Relaxed structures: InGaWO6

Films of InGaWO6 with (100) faces were cut to different thicknesses. Each has the bulk's composition, and bare surfaces. Indices refer to the conventional cell of the ordered crystal (P-421m). The in-plane lattice was held at the bulk's, and all atoms relaxed.

The (100) surface of InGaWO6 (P-421m), 4.7 Å film, relaxed in HSE06:
18
Lattice="4.6894 0 0 0 9.232 0 0 0 17.307" pbc="T T F"
O 3.136 1.002 6.346
O 3.047 3.762 6.428
O 2.837 6.7 6.456
W 2.605 2.343 7.403
In 2.586 8.428 7.397
Ga 2.601 5.315 7.583
O 1.416 0.906 8.154
O 1.434 3.855 8.243
O 1.44 6.863 8.615
O 3.785 2.369 8.692
O 3.778 5.377 9.064
O 3.761 8.326 9.153
Ga 0.256 3.917 9.724
In 0.241 0.804 9.91
W 0.26 6.889 9.904
O 0.493 2.532 10.851
O 0.703 5.47 10.879
O 0.791 8.23 10.961

The (100) surface of InGaWO6 (P-421m), 4.7 Å film, relaxed in PBEsol:
18
Lattice="4.6957 0 0 0 9.2509 0 0 0 17.307" pbc="T T F"
O 3.153 1.011 6.34
O 3.061 3.795 6.427
O 2.851 6.721 6.438
W 2.613 2.361 7.398
In 2.583 8.452 7.403
Ga 2.588 5.346 7.594
O 1.412 0.915 8.143
O 1.422 3.862 8.229
O 1.45 6.861 8.601
O 3.798 2.39 8.706
O 3.77 5.389 9.078
O 3.76 8.336 9.164
Ga 0.24 3.905 9.713
In 0.235 0.799 9.904
W 0.265 6.89 9.909
O 0.503 2.53 10.869
O 0.713 5.455 10.88
O 0.805 8.24 10.967

The (100) surface of InGaWO6 (P-421m), 4.7 Å film, relaxed in r2SCAN:
18
Lattice="4.6879 0 0 0 9.2545 0 0 0 17.307" pbc="T T F"
O 3.179 1.013 6.38
O 3.084 3.782 6.46
O 2.912 6.716 6.464
W 2.6 2.356 7.422
In 2.575 8.449 7.399
Ga 2.588 5.338 7.59
O 1.377 0.91 8.122
O 1.391 3.872 8.211
O 1.388 6.869 8.537
O 3.732 2.385 8.77
O 3.735 5.382 9.096
O 3.721 8.345 9.185
Ga 0.244 3.917 9.717
In 0.231 0.806 9.908
W 0.256 6.898 9.885
O 0.568 2.539 10.842
O 0.74 5.473 10.847
O 0.835 8.241 10.927

The (100) surface of InGaWO6 (P-421m), 4.7 Å film, relaxed in r2SCAN+rVV10:
18
Lattice="4.6769 0 0 0 9.2461 0 0 0 17.307" pbc="T T F"
O 3.195 1.016 6.408
O 3.1 3.778 6.482
O 2.946 6.713 6.475
W 2.589 2.357 7.439
In 2.568 8.443 7.401
Ga 2.58 5.337 7.59
O 1.351 0.91 8.106
O 1.365 3.87 8.194
O 1.352 6.86 8.492
O 3.691 2.386 8.815
O 3.704 5.376 9.113
O 3.69 8.337 9.201
Ga 0.242 3.909 9.717
In 0.23 0.803 9.906
W 0.25 6.889 9.868
O 0.608 2.533 10.832
O 0.761 5.468 10.825
O 0.856 8.23 10.899

The (100) surface of InGaWO6 (P-421m), 7.0 Å film, relaxed in HSE06:
27
Lattice="4.6894 0 0 0 9.232 0 0 0 19.6548" pbc="T T F"
O 2.976 6.95 6.329
O 2.738 1.199 6.357
O 2.848 3.962 6.672
In 2.226 8.504 7.267
Ga 2.628 5.633 7.492
W 2.348 2.47 7.561
O 1.224 0.796 8.206
O 0.994 3.432 8.333
O 1.21 6.667 8.368
O 3.512 2.316 8.893
O 3.696 5.344 9.011
O 3.692 8.167 8.951
In 0 0.73 9.827
Ga 0 3.902 9.827
W 0 6.881 9.827
O 0.993 5.344 10.644
O 0.997 8.167 10.704
O 1.177 2.316 10.762
O 3.696 3.432 11.322
O 3.48 6.667 11.287
O 3.465 0.796 11.449
W 2.341 2.47 12.094
Ga 2.061 5.633 12.163
In 2.463 8.504 12.388
O 1.841 3.962 12.983
O 1.951 1.199 13.297
O 1.713 6.95 13.326

The (100) surface of InGaWO6 (P-421m), 7.0 Å film, relaxed in PBEsol:
27
Lattice="4.6957 0 0 0 9.2509 0 0 0 19.6548" pbc="T T F"
O 3.001 6.961 6.319
O 2.771 1.185 6.376
O 2.888 3.968 6.655
In 2.226 8.508 7.284
Ga 2.634 5.638 7.485
W 2.363 2.481 7.564
O 1.217 0.813 8.197
O 0.996 3.464 8.311
O 1.206 6.679 8.343
O 3.523 2.343 8.921
O 3.689 5.352 9.024
O 3.682 8.183 8.957
In 0 0.721 9.827
Ga 0 3.894 9.827
W 0 6.881 9.827
O 1.007 5.352 10.631
O 1.172 2.343 10.734
O 1.014 8.183 10.698
O 3.7 3.464 11.344
O 3.49 6.679 11.312
O 3.479 0.813 11.458
W 2.332 2.481 12.09
Ga 2.062 5.638 12.17
In 2.47 8.508 12.371
O 1.808 3.968 13
O 1.924 1.185 13.278
O 1.695 6.961 13.336

The (100) surface of InGaWO6 (P-421m), 7.0 Å film, relaxed in r2SCAN:
27
Lattice="4.6879 0 0 0 9.2545 0 0 0 19.6548" pbc="T T F"
O 3.006 6.958 6.336
O 2.783 1.191 6.379
O 2.886 3.969 6.662
In 2.23 8.515 7.279
Ga 2.628 5.636 7.49
W 2.367 2.482 7.565
O 1.224 0.81 8.202
O 1.005 3.474 8.314
O 1.206 6.68 8.347
O 3.522 2.343 8.921
O 3.683 5.349 9.021
O 3.679 8.188 8.962
In 0 0.723 9.827
Ga 0 3.896 9.827
W 0 6.882 9.827
O 1.005 5.349 10.634
O 1.165 2.343 10.734
O 1.009 8.188 10.693
O 3.683 3.474 11.341
O 3.482 6.68 11.308
O 3.464 0.81 11.453
W 2.321 2.482 12.09
Ga 2.06 5.636 12.165
In 2.458 8.515 12.376
O 1.801 3.969 12.993
O 1.905 1.191 13.276
O 1.682 6.958 13.318

The (100) surface of InGaWO6 (P-421m), 7.0 Å film, relaxed in r2SCAN+rVV10:
27
Lattice="4.6769 0 0 0 9.2461 0 0 0 19.6548" pbc="T T F"
O 3.01 6.949 6.348
O 2.805 1.182 6.399
O 2.9 3.96 6.665
In 2.224 8.503 7.29
Ga 2.619 5.624 7.493
W 2.37 2.48 7.572
O 1.218 0.817 8.2
O 1.004 3.486 8.304
O 1.195 6.674 8.339
O 3.515 2.349 8.94
O 3.665 5.344 9.031
O 3.661 8.184 8.972
In 0 0.719 9.827
Ga 0 3.887 9.827
W 0 6.871 9.827
O 1.012 5.344 10.624
O 1.161 2.349 10.715
O 1.016 8.184 10.683
O 3.481 6.674 11.315
O 3.673 3.486 11.351
O 3.459 0.817 11.455
W 2.307 2.48 12.083
Ga 2.058 5.624 12.162
In 2.453 8.503 12.365
O 1.777 3.96 12.99
O 1.872 1.182 13.255
O 1.667 6.949 13.307

The (100) surface of InGaWO6 (P-421m), 9.4 Å film, relaxed in HSE06:
36
Lattice="4.6894 0 0 0 9.232 0 0 0 22.0027" pbc="T T F"
O 2.772 6.691 6.399
O 3.19 1.046 6.491
O 2.99 3.773 6.478
In 2.424 8.407 7.34
W 2.62 2.396 7.509
Ga 2.393 5.385 7.599
O 1.38 0.925 8.128
O 1.381 3.846 8.305
O 1.324 6.819 8.534
O 3.804 2.468 8.835
O 3.79 5.418 8.975
O 3.804 8.261 8.984
In 0.16 0.781 9.824
Ga 0.175 3.909 9.849
W 0.036 6.833 9.841
O 1.038 2.461 10.726
O 0.985 5.445 10.779
O 0.903 8.266 10.802
O 3.248 0.966 11.201
O 3.33 3.787 11.224
O 3.383 6.771 11.276
W 2.381 2.399 12.162
Ga 2.519 5.323 12.154
In 2.504 8.451 12.179
O 1.459 0.971 13.019
O 1.445 3.814 13.028
O 1.46 6.764 13.167
O 3.669 2.413 13.468
O 3.726 5.386 13.698
O 3.724 8.307 13.875
Ga 0.048 3.847 14.403
W 0.275 6.836 14.494
In 0.079 0.825 14.662
O 0.646 5.459 15.525
O 0.846 8.186 15.512
O 0.427 2.541 15.603

The (100) surface of InGaWO6 (P-421m), 9.4 Å film, relaxed in PBEsol:
36
Lattice="4.6957 0 0 0 9.2509 0 0 0 22.0027" pbc="T T F"
O 2.801 6.705 6.378
O 3.193 1.045 6.49
O 2.993 3.8 6.471
In 2.412 8.419 7.343
W 2.619 2.408 7.508
Ga 2.389 5.404 7.596
O 1.365 0.929 8.115
O 1.371 3.855 8.301
O 1.332 6.83 8.516
O 3.807 2.48 8.845
O 3.79 5.43 8.974
O 3.806 8.277 8.985
In 0.16 0.782 9.819
Ga 0.169 3.921 9.85
W 0.032 6.847 9.845
O 1.051 2.469 10.716
O 1.008 5.456 10.782
O 0.92 8.285 10.8
O 3.268 0.966 11.202
O 3.356 3.795 11.221
O 3.398 6.782 11.287
W 2.38 2.404 12.157
Ga 2.517 5.33 12.153
In 2.508 8.469 12.184
O 1.458 0.974 13.017
O 1.442 3.821 13.029
O 1.459 6.771 13.158
O 3.68 2.421 13.487
O 3.719 5.396 13.701
O 3.713 8.322 13.888
Ga 0.041 3.847 14.407
W 0.271 6.843 14.495
In 0.064 0.832 14.66
O 0.645 5.451 15.531
O 0.845 8.206 15.513
O 0.453 2.546 15.625

The (100) surface of InGaWO6 (P-421m), 9.4 Å film, relaxed in r2SCAN:
36
Lattice="4.6879 0 0 0 9.2545 0 0 0 22.0027" pbc="T T F"
O 2.806 6.704 6.395
O 3.202 1.05 6.498
O 3 3.799 6.485
In 2.41 8.424 7.337
W 2.617 2.407 7.512
Ga 2.39 5.402 7.599
O 1.367 0.928 8.119
O 1.368 3.859 8.306
O 1.318 6.83 8.51
O 3.795 2.479 8.855
O 3.778 5.425 8.979
O 3.792 8.283 8.986
In 0.156 0.783 9.821
W 0.03 6.848 9.84
Ga 0.166 3.92 9.852
O 1.047 2.471 10.717
O 1.002 5.453 10.773
O 0.917 8.288 10.792
O 3.261 0.967 11.211
O 3.346 3.802 11.23
O 3.39 6.784 11.286
W 2.374 2.406 12.162
Ga 2.51 5.335 12.151
In 2.5 8.471 12.182
O 1.448 0.971 13.016
O 1.434 3.83 13.024
O 1.451 6.775 13.148
O 3.662 2.425 13.492
O 3.712 5.396 13.697
O 3.711 8.327 13.883
Ga 0.046 3.853 14.404
W 0.274 6.847 14.491
In 0.066 0.83 14.666
O 0.656 5.455 15.517
O 0.858 8.204 15.505
O 0.462 2.551 15.607

The (100) surface of InGaWO6 (P-421m), 9.4 Å film, relaxed in r2SCAN+rVV10:
36
Lattice="4.6769 0 0 0 9.2461 0 0 0 22.0027" pbc="T T F"
O 2.819 6.698 6.406
O 3.207 1.046 6.516
O 3.004 3.795 6.498
In 2.402 8.416 7.344
W 2.61 2.404 7.522
Ga 2.382 5.396 7.601
O 1.354 0.927 8.118
O 1.356 3.855 8.304
O 1.305 6.825 8.501
O 3.776 2.476 8.875
O 3.76 5.418 8.99
O 3.771 8.278 9
In 0.156 0.781 9.823
W 0.027 6.843 9.843
Ga 0.162 3.917 9.855
O 1.053 2.468 10.709
O 1.009 5.448 10.767
O 0.924 8.28 10.786
O 3.262 0.966 11.217
O 3.347 3.798 11.236
O 3.391 6.778 11.294
Ga 2.501 5.329 12.148
W 2.366 2.403 12.16
In 2.495 8.465 12.18
O 1.432 0.968 13.003
O 1.421 3.828 13.013
O 1.438 6.77 13.128
O 3.644 2.422 13.502
O 3.694 5.391 13.698
O 3.692 8.319 13.885
Ga 0.044 3.85 14.401
W 0.272 6.842 14.48
In 0.063 0.83 14.658
O 0.666 5.451 15.505
O 0.869 8.2 15.486
O 0.48 2.548 15.597
